Relaxed structures: ZrCuAl

In ZrCuAl, every Cu atom was replaced by Pd, Ag or Au. Each began in the structure of ZrCuAl, and the atoms and the lattice relaxed within its symmetry.

ZrCuAl (Imma), relaxed in PBEsol (VASP):
{"group": "Imma", "cell": {"a": 5.078, "b": 5.223, "c": 7.189}, "sites": [["Al", "4b", 0, 0, 0.5], ["Cu", "4c", 0.25, 0.25, 0.25], ["Zr", "4e", 0, 0.25, 0.874]]}

ZrCuAl (Imma), relaxed in AM05 (SIESTA):
{"group": "Imma", "cell": {"a": 5.082, "b": 5.211, "c": 7.186}, "sites": [["Al", "4b", 0, 0, 0.5], ["Cu", "4c", 0.25, 0.25, 0.25], ["Zr", "4e", 0, 0.25, 0.8747]]}

ZrPdAl (Imma), relaxed in AM05 (SIESTA):
{"group": "Imma", "cell": {"a": 5.269, "b": 5.291, "c": 7.206}, "sites": [["Al", "4c", 0.25, 0.25, 0.25], ["Pd", "4a", 0, 0, 0], ["Zr", "4e", 0, 0.25, 0.6273]]}

ZrAgAl (Imma), relaxed in AM05 (SIESTA):
{"group": "Imma", "cell": {"a": 5.355, "b": 5.37, "c": 7.464}, "sites": [["Ag", "4c", 0.25, 0.25, 0.25], ["Al", "4b", 0, 0, 0.5], ["Zr", "4e", 0, 0.25, 0.8697]]}

ZrAuAl (Imma), relaxed in AM05 (SIESTA):
{"group": "Imma", "cell": {"a": 5.286, "b": 5.436, "c": 7.401}, "sites": [["Al", "4c", 0.25, 0.25, 0.25], ["Au", "4a", 0, 0, 0], ["Zr", "4e", 0, 0.25, 0.6213]]}

ZrAuAl (Imma), held on the lattice of ZrCuAl, relaxed in PBEsol (VASP):
{"group": "Imma", "cell": {"a": 5.079, "b": 5.225, "c": 7.191}, "sites": [["Al", "4b", 0, 0, 0.5], ["Au", "4c", 0.25, 0.25, 0.25], ["Zr", "4e", 0, 0.25, 0.8693]]}

ZrAuAl (Imma), held on the lattice of ZrCuAl, relaxed in AM05 (SIESTA):
{"group": "Imma", "cell": {"a": 5.082, "b": 5.211, "c": 7.186}, "sites": [["Al", "4b", 0, 0, 0.5], ["Au", "4c", 0.25, 0.25, 0.25], ["Zr", "4e", 0, 0.25, 0.8697]]}
